Relaxed structures: LaYZnAl

In LaYZnAl, a fraction x of the Al atoms was replaced by Ga. Every composition used one cell of 12 atoms with 3 of these sites, and the atoms and the lattice relaxed.

LaYZnAl (Imm2), relaxed in r2SCAN:
{"group": "Imm2", "cell": {"a": 5.233, "b": 5.234, "c": 7.4}, "sites": [["Al", "2b", 0, 0.5, 0.2501], ["La", "2a", 0, 0, 0], ["Y", "2a", 0, 0, 0.5001], ["Zn", "2b", 0, 0.5, 0.7498]]}

LaYZnAl (Imm2), relaxed in PBEsol:
{"group": "Imm2", "cell": {"a": 5.161, "b": 5.163, "c": 7.295}, "sites": [["Al", "2b", 0, 0.5, 0.2499], ["La", "2a", 0, 0, 0], ["Y", "2a", 0, 0, 0.5], ["Zn", "2b", 0, 0.5, 0.7501]]}

LaYZnAl (Imm2), relaxed in HSE06:
{"group": "Imm2", "cell": {"a": 5.238, "b": 5.242, "c": 7.419}, "sites": [["Al", "2b", 0, 0.5, 0.2502], ["La", "2a", 0, 0, 0], ["Y", "2a", 0, 0, 0.5], ["Zn", "2b", 0, 0.5, 0.7498]]}

LaYZnAl (Imm2), relaxed in HISS+SOC:
{"group": "Imm2", "cell": {"a": 5.239, "b": 5.243, "c": 7.419}, "sites": [["Al", "2b", 0, 0.5, 0.2502], ["La", "2a", 0, 0, 0], ["Y", "2a", 0, 0, 0.5001], ["Zn", "2b", 0, 0.5, 0.7497]]}

La3Y3Zn3Al2Ga (Imm2), relaxed in PBEsol:
{"group": "Imm2", "cell": {"a": 5.147, "b": 15.454, "c": 7.277}, "sites": [["Al", "4d", 0, 0.1669, 0.7504], ["Ga", "2b", 0, 0.5, 0.7488], ["La", "2a", 0, 0, 0.0029], ["La", "4d", 0, 0.3354, 0.9983], ["Y", "2a", 0, 0, 0.497], ["Y", "4d", 0, 0.3343, 0.5018], ["Zn", "2b", 0, 0.5, 0.252], ["Zn", "4d", 0, 0.1724, 0.2492]]}

La3Y3Zn3Al2Ga (Imm2), relaxed in HSE06:
{"group": "Imm2", "cell": {"a": 5.225, "b": 15.698, "c": 7.402}, "sites": [["Al", "4d", 0, 0.1669, 0.7502], ["Ga", "2b", 0, 0.5, 0.7488], ["La", "2a", 0, 0, 0.0015], ["La", "4d", 0, 0.335, 0.9991], ["Y", "2a", 0, 0, 0.4981], ["Y", "4d", 0, 0.3339, 0.5011], ["Zn", "2b", 0, 0.5, 0.2519], ["Zn", "4d", 0, 0.1718, 0.2494]]}

La3Y3Zn3Al2Ga (Imm2), relaxed in HISS+SOC:
{"group": "Imm2", "cell": {"a": 5.224, "b": 15.701, "c": 7.402}, "sites": [["Al", "4d", 0, 0.167, 0.7503], ["Ga", "2b", 0, 0.5, 0.7486], ["La", "2a", 0, 0, 0.0014], ["La", "4d", 0, 0.3352, 0.999], ["Y", "2a", 0, 0, 0.4976], ["Y", "4d", 0, 0.3339, 0.5014], ["Zn", "2b", 0, 0.5, 0.2521], ["Zn", "4d", 0, 0.1723, 0.2494]]}

La3Y3Zn3AlGa2 (Imm2), relaxed in PBEsol:
{"group": "Imm2", "cell": {"a": 5.137, "b": 15.417, "c": 7.258}, "sites": [["Al", "2b", 0, 0.5, 0.751], ["Ga", "4d", 0, 0.1666, 0.7493], ["La", "2a", 0, 0, 0.9967], ["La", "4d", 0, 0.3315, 0.0015], ["Y", "2a", 0, 0, 0.5037], ["Y", "4d", 0, 0.3326, 0.4984], ["Zn", "2b", 0, 0.5, 0.2481], ["Zn", "4d", 0, 0.1615, 0.2511]]}

La3Y3Zn3AlGa2 (Imm2), relaxed in HSE06:
{"group": "Imm2", "cell": {"a": 5.217, "b": 15.671, "c": 7.386}, "sites": [["Al", "2b", 0, 0.5, 0.7506], ["Ga", "4d", 0, 0.1665, 0.7493], ["La", "2a", 0, 0, 0.9982], ["La", "4d", 0, 0.332, 0.0008], ["Y", "2a", 0, 0, 0.5026], ["Y", "4d", 0, 0.3329, 0.4988], ["Zn", "2b", 0, 0.5, 0.2488], ["Zn", "4d", 0, 0.1623, 0.251]]}

La3Y3Zn3AlGa2 (Imm2), relaxed in HISS+SOC:
{"group": "Imm2", "cell": {"a": 5.215, "b": 15.671, "c": 7.386}, "sites": [["Al", "2b", 0, 0.5, 0.7509], ["Ga", "4d", 0, 0.1664, 0.7491], ["La", "2a", 0, 0, 0.9982], ["La", "4d", 0, 0.3317, 0.0007], ["Y", "2a", 0, 0, 0.503], ["Y", "4d", 0, 0.3329, 0.4986], ["Zn", "2b", 0, 0.5, 0.2485], ["Zn", "4d", 0, 0.1618, 0.2512]]}

LaYZnGa (Imm2), relaxed in r2SCAN:
{"group": "Imm2", "cell": {"a": 5.196, "b": 5.196, "c": 7.344}, "sites": [["Ga", "2b", 0, 0.5, 0.7501], ["La", "2a", 0, 0, 0], ["Y", "2a", 0, 0, 0.5001], ["Zn", "2b", 0, 0.5, 0.2499]]}

LaYZnGa (Imm2), relaxed in PBEsol:
{"group": "Imm2", "cell": {"a": 5.124, "b": 5.127, "c": 7.24}, "sites": [["Ga", "2b", 0, 0.5, 0.75], ["La", "2a", 0, 0, 0.9999], ["Y", "2a", 0, 0, 0.5], ["Zn", "2b", 0, 0.5, 0.25]]}

LaYZnGa (Imm2), relaxed in HSE06:
{"group": "Imm2", "cell": {"a": 5.211, "b": 5.213, "c": 7.369}, "sites": [["Ga", "2b", 0, 0.5, 0.2502], ["La", "2a", 0, 0, 0.9999], ["Y", "2a", 0, 0, 0.5], ["Zn", "2b", 0, 0.5, 0.7498]]}

LaYZnGa (Imm2), relaxed in HISS+SOC:
{"group": "Imm2", "cell": {"a": 5.209, "b": 5.212, "c": 7.367}, "sites": [["Ga", "2b", 0, 0.5, 0.2502], ["La", "2a", 0, 0, 0.9999], ["Y", "2a", 0, 0, 0.5001], ["Zn", "2b", 0, 0.5, 0.7498]]}
